Relaxed structures: Mg4PdZn2

Films of Mg4PdZn2 with (0001) faces were cut to different thicknesses. Each has the bulk's composition, and bare surfaces. Indices refer to the conventional cell of the ordered crystal (R-3m). The in-plane lattice was held at the bulk's, and all atoms relaxed.

The (0001) surface of Mg4PdZn2 (R-3m), 7.2 Å film, relaxed in r2SCAN:
7
Lattice="4.538 0 0 -2.269 3.93 0 0 0 18.4912" pbc="T T F"
Mg 0 2.62 6.553
Zn 0 0 7.438
Mg 2.269 1.31 8.297
Pd 0 2.62 9.246
Mg 0 0 10.195
Zn 2.269 1.31 11.053
Mg 0 2.62 11.938

The (0001) surface of Mg4PdZn2 (R-3m), 7.2 Å film, relaxed in PBEsol:
7
Lattice="4.52 0 0 -2.26 3.9144 0 0 0 18.4912" pbc="T T F"
Mg 0 2.61 6.546
Zn 0 0 7.454
Mg 2.26 1.305 8.297
Pd 0 2.61 9.246
Mg 0 0 10.194
Zn 2.26 1.305 11.037
Mg 0 2.61 11.945

The (0001) surface of Mg4PdZn2 (R-3m), 14.4 Å film, relaxed in r2SCAN:
14
Lattice="4.538 0 0 -2.269 3.93 0 0 0 25.6921" pbc="T T F"
Mg 0 2.62 6.552
Zn 0 0 7.307
Mg 2.269 1.31 8.192
Pd 0 2.62 9.317
Mg 0 0 10.079
Zn 2.269 1.31 10.899
Mg 0 2.62 11.991
Mg 2.269 1.31 13.701
Zn 0 2.62 14.793
Mg 0 0 15.613
Pd 2.269 1.31 16.375
Mg 0 2.62 17.5
Zn 0 0 18.385
Mg 2.269 1.31 19.14

The (0001) surface of Mg4PdZn2 (R-3m), 14.4 Å film, relaxed in PBEsol:
14
Lattice="4.52 0 0 -2.26 3.9144 0 0 0 25.6921" pbc="T T F"
Mg 0 2.61 6.563
Zn 0 0 7.345
Mg 2.26 1.305 8.209
Pd 0 2.61 9.331
Mg 0 0 10.113
Zn 2.26 1.305 10.894
Mg 0 2.61 12.005
Mg 2.26 1.305 13.687
Zn 0 2.61 14.798
Mg 0 0 15.579
Pd 2.26 1.305 16.361
Mg 0 2.61 17.483
Zn 0 0 18.347
Mg 2.26 1.305 19.129

The (0001) surface of Mg4PdZn2 (R-3m), 21.6 Å film, relaxed in r2SCAN:
21
Lattice="4.538 0 0 -2.269 3.93 0 0 0 32.8929" pbc="T T F"
Mg 0 2.62 6.554
Zn 0 0 7.307
Mg 2.269 1.31 8.182
Pd 0 2.62 9.313
Mg 0 0 10.072
Zn 2.269 1.31 10.889
Mg 0 2.62 11.979
Mg 2.269 1.31 13.695
Zn 0 2.62 14.715
Mg 0 0 15.488
Pd 2.269 1.31 16.446
Mg 0 2.62 17.405
Zn 0 0 18.178
Mg 2.269 1.31 19.198
Mg 0 0 20.914
Zn 2.269 1.31 22.004
Mg 0 2.62 22.821
Pd 0 0 23.579
Mg 2.269 1.31 24.711
Zn 0 2.62 25.586
Mg 0 0 26.339

The (0001) surface of Mg4PdZn2 (R-3m), 21.6 Å film, relaxed in PBEsol:
21
Lattice="4.52 0 0 -2.26 3.9144 0 0 0 32.8929" pbc="T T F"
Mg 0 2.61 6.581
Zn 0 0 7.361
Mg 2.26 1.305 8.217
Pd 0 2.61 9.343
Mg 0 0 10.122
Zn 2.26 1.305 10.902
Mg 0 2.61 12.009
Mg 2.26 1.305 13.697
Zn 0 2.61 14.743
Mg 0 0 15.472
Pd 2.26 1.305 16.446
Mg 0 2.61 17.421
Zn 0 0 18.15
Mg 2.26 1.305 19.196
Mg 0 0 20.884
Zn 2.26 1.305 21.991
Mg 0 2.61 22.771
Pd 0 0 23.55
Mg 2.26 1.305 24.676
Zn 0 2.61 25.532
Mg 0 0 26.312
